Tetragonal CoRu2Ag from first principles

This crystal was derived from CoPt2Cu (P4/mmm) by replacing Pt by Ru, then replacing Cu by Ag.

Method
PBEsol: plane-wave DFT (VASP), gave the structure
PET-OMat-S: machine-learned potential, relaxed for itself

Computing times, on virtual CPUs of a shared Intel Xeon server
Method | k-points | One run
PBEsol (VASP) | 14×14×5 | not given
PET-OMat-S | n/a | under 1 s on 1 CPU
PBEsol+DMFT (w2dynamics) | 22×22×8 | 10 min on 8 CPUs
One run is the wall time to compute the 4-atom cell from scratch, at fixed geometry with those k-points, plus any analysis of its bands, orbitals and charges, which differs between methods. DMFT's k-points and times are for primitive cells, which can have fewer atoms, and one run covers its bands and all the iterations of its loop.

In a related crystal, the spin moment per atom still moved on a denser k-mesh. In a related crystal, the magnetocrystalline anisotropy (positive for an easy axis) still moved with levels on about a quarter more k-points along each axis than its usual fine mesh. The anisotropy is the energy with the spins across an axis, as a mean over such directions, less that with them along it. Here that axis is the crystal's main axis of symmetry. It is the spin-orbit part alone, with no dipolar or shape energy, for a perfectly ordered crystal at 0 K, from the magnetic force theorem on a finer k-mesh than the one listed (in the first method, 25×25×8). In tests on 17 metals, PBEsol gave the measured sign for 16, but came within a factor of two for only 10. Bulk CoRu2Ag was computed with parallel spins. At its relaxed geometry under PBEsol, the lower of two antiparallel starts ends within 15 meV per magnetic atom, so the true order is left open.

Properties
Formation energy (eV/atom): PBEsol gives 0.400, PET-OMat-S gives 0.412
Spin moment per atom (μB): PBEsol gives 0.19
Volume per atom (Å³): PBEsol gives 13.32, PET-OMat-S gives 13.98
Magnetocrystalline anisotropy (positive for an easy axis), in meV/atom: PBEsol gives −0.033

It has no band gap in PBEsol, and the states at the Fermi level are mainly Ru d and Co d. Dynamical mean-field theory (PBEsol+DMFT in w2dynamics; U = 7.3 eV and J = 0.88 eV on Co d; U = 4.7 eV and J = 0.62 eV on Ru d) describes the paramagnet at 600 K. Such results depend on U and J. The paramagnet is a Fermi liquid. It has a mass enhancement of 1.6 and no large unscreened d moment.

Stability
At 0 K, PET-OMat-S finds no imaginary vibration in a supercell of 64 atoms. In PBEsol it is unstable against its elements.

Structure
The crystal is tetragonal (P4/mmm). Its primitive cell in extended XYZ format, in Å:
4
Lattice="2.6184 0 0 0 2.6184 0 0 0 7.7724" pbc="T T T"
Co 0 0 0
Ag 0 0 3.886
Ru 1.309 1.309 1.712
Ru 1.309 1.309 6.061